Relaxed structures: Fe2AlB2

One point defect at a time was put into Fe2AlB2: Al vacancy; Fe-on-Al antisite; Al-on-Fe antisite. The perfect cell has 25 atoms. Its lattice was held, and the atoms relaxed.

A neutral Al vacancy in Fe2AlB2 (Cmmm), 25-atom cell, spin-polarized, relaxed in PBE (VASP):
{"group": "C2/m", "cell": {"a": 6.406, "b": 11.022, "c": 6.49, "beta": 91.0}, "sites": [["Al", "4i", 0.1084, 0.5, 0.805], ["Al", "4i", 0.197, 0, 0.6081], ["B", "4g", 0, 0.1999, 0], ["B", "8j", 0.1002, 0.293, 0.8015], ["B", "8j", 0.2001, 0.2057, 0.6002], ["Fe", "4h", 0, 0.353, 0.5], ["Fe", "8j", 0.1001, 0.149, 0.3009], ["Fe", "8j", 0.1975, 0.3499, 0.0994]]}

A neutral Fe-on-Al antisite in Fe2AlB2 (Cmmm), 25-atom cell, spin-polarized, relaxed in PBE (VASP):
{"group": "C2/m", "cell": {"a": 6.406, "b": 11.022, "c": 6.49, "beta": 91.0}, "sites": [["Al", "4i", 0.1069, 0.5, 0.8025], ["Al", "4i", 0.2006, 0, 0.6066], ["B", "4g", 0, 0.1999, 0], ["B", "8j", 0.0998, 0.2925, 0.8011], ["B", "8j", 0.2004, 0.2063, 0.6001], ["Fe", "2a", 0, 0, 0], ["Fe", "4h", 0, 0.3528, 0.5], ["Fe", "8j", 0.1002, 0.1452, 0.3017], ["Fe", "8j", 0.197, 0.3533, 0.1005]]}

A neutral Al-on-Fe antisite in Fe2AlB2 (Cmmm), 25-atom cell, spin-polarized, relaxed in PBE (VASP):
25
Lattice="1.4574 5.5111 2.852 -1.4574 5.5111 -2.852 -5.8296 0 2.852" pbc="T T T"
B -1.474 7.816 -0.083
Al -7.228 5.485 0.04
Al -4.372 5.506 0
Al -1.516 5.485 -0.04
B -2.917 8.749 -0.016
B -2.939 2.293 0.054
B 0.016 2.305 0.083
B -1.457 3.247 0.065
Fe -4.404 1.606 1.445
Fe -1.479 1.583 1.413
Fe -5.849 3.867 1.439
Fe -2.932 3.914 1.439
Fe 0 4.01 1.426
Fe -5.808 7.094 1.44
Fe -2.883 7.117 1.407
Al 0 7.085 1.426
Fe -4.355 9.425 1.413
Fe -1.438 9.379 1.413
Al -4.325 5.491 2.806
B -4.348 7.804 2.798
B -5.83 8.758 2.787
B -2.915 2.276 2.852
B -4.369 3.238 2.868
Al -1.505 5.491 2.898
B -2.915 8.754 2.852
